Cd2SbVO6 (Cmc21)

The starting structure is that of Cd2BiAsO6 (Cmc21), with Bi replaced by V, and As replaced by Sb.

Method
VASP relaxed the atoms and the lattice in PBE+U, with PBE PAW potentials (O, V_pv, Cd, Sb), a 520 eV cutoff, Gaussian smearing of 0.05 eV, U = 3.25 eV on V d and 3×3×4 k-points along the computed cell's own vectors. r2SCAN was run once at that geometry, with no U, from the same starting spins. The spins are collinear and spin–orbit coupling is left out, so no moment has an orbital part. An atom's moment is the part within a sphere round it, so the atoms' moments needn't add up to the cell's. In a test, such moments on V to Ni lay typically 0.2 to 0.4 μB from measured ordered moments. In a test, a search of spin orders like the one below ended with antiparallel spins for three in four known antiferromagnets, and with parallel ones for seven in eight ferromagnets.

Computing times, on virtual CPUs of a shared server
Method | k-points | Work | Runs | Total CPU time
PBE+U (VASP) | 3×3×4 | 1 cell of 20 atoms, relaxed | 8 | 1.7 h
r2SCAN (VASP) | 3×3×4 | 1 cell of 20 atoms, fixed geometry | 1 | 29 min
A total includes any relaxation, mostly from another method's geometry, and further runs for band edges, spin states, other properties or references, whose cells and meshes can differ.

In a metal, r2SCAN tends to overstate moments. The PBE+U formation energy is against the pure elements, each relaxed by the same method but with no U on V. It includes the fitted corrections of Wang et al. (2021) that the Materials Project uses: −0.687 eV for each O and −1.700 eV for each V. In a test on known compounds, such values lay typically 0.05 eV per atom from measured enthalpies, and over 0.18 in one case of ten. It doesn't show whether the crystal is stable against other compounds.

Results
Net spin moment of the 20-atom cell: PBE+U gives 0.01 μB, r2SCAN gives 0.00 μB
Formation energy: PBE+U gives −1.690 eV/atom
Volume: PBE+U gives 14.01 Å³ per atom

In PBE+U the state given has antiparallel spins that cancel, and no gap or one of under 0.1 eV. Its spins started with sizes of 3 μB on V. The crystal was first relaxed from a start with parallel spins, and one other pattern of signs was then tried at that geometry. That lay 16 meV per atom of V below the first state, so it was relaxed in its turn and is the one given. The first had parallel spins, with a net moment of 3.94 μB for this cell. An order that wasn't tried may lie lower. The relaxation kept the symmetry of the atoms and their starting spins. Any distortions of under 0.02 Å were then averaged out.

Structure
The crystal is orthorhombic (Cmc21). Its 20-atom cell in fractional coordinates:
a, b, c = 7.393, 7.393, 5.314 Å; α, β, γ = 90°, 90°, 105.32°
O 0.1101 0.1705 0.3111
O 0.6449 0.0532 0.85
O 0.1705 0.1101 0.8111
O 0.8295 0.8899 0.3111
O 0.8899 0.8295 0.8111
O 0.4359 0.5641 0.3207
O 0.6952 0.3048 0.3124
O 0.3551 0.9468 0.35
O 0.0532 0.6449 0.35
O 0.5641 0.4359 0.8207
O 0.3048 0.6952 0.8124
O 0.9468 0.3551 0.85
V 0.0705 0.9295 0.5294
V 0.9295 0.0705 0.0294
Cd 0.214 0.3948 0.618
Cd 0.6052 0.786 0.618
Cd 0.786 0.6052 0.118
Cd 0.3948 0.214 0.118
Sb 0.7136 0.2864 0.6678
Sb 0.2864 0.7136 0.1678

Spin moments in μB, in the same order of atoms:
PBE+U: 0.00 0.01 0.00 0.00 0.00 0.00 0.00 −0.01 −0.01 0.00 0.00 0.01 1.84 −1.84 0.00 0.00 0.00 0.00 0.00 0.00
r2SCAN: 0.00 0.01 0.00 0.00 0.00 0.00 −0.01 −0.01 −0.01 0.00 0.01 0.01 1.71 −1.70 0.00 0.00 0.00 0.00 −0.01 0.01